Computed properties of Mg3Cu2Ag3 (P-62m)

Mg3Cu2Ag3 was modelled from Mg3Pd2Ag3 (P-62m) by replacing Pd by Cu.

Method
Our DFT code relaxed the cell in r2SCAN, with our DFT code's soft PAW datasets, plane waves to 500 eV, Gaussian smearing of 0.1 eV. A copy was also relaxed with PBEsol (our DFT code) and the machine-learned potential SevenNet-0.

Computing times, on virtual CPUs of a shared AMD EPYC server
Method | k-points | One run
r2SCAN (our DFT code) | 6×6×13 | 80 s on 1 CPU
PBEsol (our DFT code) | 6×6×13 | 50 s on 1 CPU
TPSS (VASP) | 6×6×13 | not given
OFR2 (VASP) | 6×6×13 | not given
HSE06 (our DFT code) | 5×5×11 | 67 s on 6 CPUs
SevenNet-0 | n/a | under 1 s on 1 CPU
One run is the wall time to compute the 8-atom cell from scratch, at fixed geometry with those k-points, plus any analysis of its bands, orbitals and charges, which differs between methods.

A machine-learned potential finds that this structure, once disturbed, distorts and gains at least 7 meV per atom. The density of states is a broadened average over interpolated bands, and can be 20% or more from the value at the Fermi level itself.

Structure
The crystal is hexagonal (P-62m). Its primitive cell in POSCAR format:
Mg3Cu2Ag3
1.0
7.0357 0 0
-3.5179 6.0931 0
0 0 3.1039
Mg Cu Ag
3 2 3
Direct
0 0.5971 0
0.5971 0 0
0.4029 0.4029 0
0.6667 0.3333 0.5
0.3333 0.6667 0.5
0 0.2385 0.5
0.2385 0 0.5
0.7615 0.7615 0.5

Properties
Formation energy (eV/atom): r2SCAN gives −0.071, PBEsol gives −0.097, SevenNet-0 gives −0.127
Volume per atom (Å³): r2SCAN gives 16.63, PBEsol gives 16.31, SevenNet-0 gives 17.22
Bulk modulus (GPa): PBEsol gives 79, SevenNet-0 gives 70
Density of states at E_F (states/eV per atom): r2SCAN gives 0.31, PBEsol gives 0.32
Highest phonon at Γ (cm⁻¹): PBEsol gives 279, SevenNet-0 gives 255

It has no band gap in r2SCAN. It has none in HSE06 either.

Stability
At 0 K, PBEsol finds no imaginary vibration at the zone centre, though SevenNet-0 finds it unstable, with imaginary vibration in a supercell of 32 atoms (down to 66i cm⁻¹).